Relaxed structures: GaAlN2

One point defect at a time was put into GaAlN2: Al vacancy; Ga vacancy. The perfect cell has 36 atoms. Its lattice was held, and the atoms relaxed.

A neutral Al vacancy in GaAlN2 (P3m1), 36-atom cell, spin-polarized, relaxed in PBE (Quantum ESPRESSO):
{"group": "R3m", "cell": {"a": 9.521, "c": 15.439}, "sites": [["Al", "3a", 0, 0, 0.498], ["Al", "3a", 0, 0, 0.8333], ["Al", "18c", 0, 0.3304, 0.834], ["Ga", "9b", 0.1065, 0.5532, 0.9998], ["Ga", "9b", 0.1106, 0.2212, 0.0013], ["Ga", "9b", 0.1109, 0.2217, 0.6668], ["N", "3a", 0, 0, 0.307], ["N", "3a", 0, 0, 0.6224], ["N", "3a", 0, 0, 0.9574], ["N", "9b", 0.0835, 0.5418, 0.7915], ["N", "9b", 0.1093, 0.5547, 0.1291], ["N", "9b", 0.1104, 0.2208, 0.7955], ["N", "18c", 0.0013, 0.3339, 0.6233]]}

A neutral Ga vacancy in GaAlN2 (P3m1), 36-atom cell, spin-polarized, relaxed in PBE (Quantum ESPRESSO):
{"group": "R3m", "cell": {"a": 9.521, "c": 15.439}, "sites": [["Al", "9b", 0.221, 0.1105, 0.943], ["Al", "9b", 0.2213, 0.4426, 0.9437], ["Al", "9b", 0.2222, 0.4444, 0.2782], ["Ga", "3a", 0, 0, 0.4445], ["Ga", "3a", 0, 0, 0.7776], ["Ga", "18c", 0.0003, 0.3358, 0.7793], ["N", "3a", 0, 0, 0.2522], ["N", "3a", 0, 0, 0.5738], ["N", "3a", 0, 0, 0.9062], ["N", "9b", 0.2132, 0.4265, 0.7311], ["N", "9b", 0.2218, 0.4436, 0.4019], ["N", "9b", 0.2221, 0.4443, 0.0682], ["N", "18c", 0.0003, 0.3335, 0.24]]}
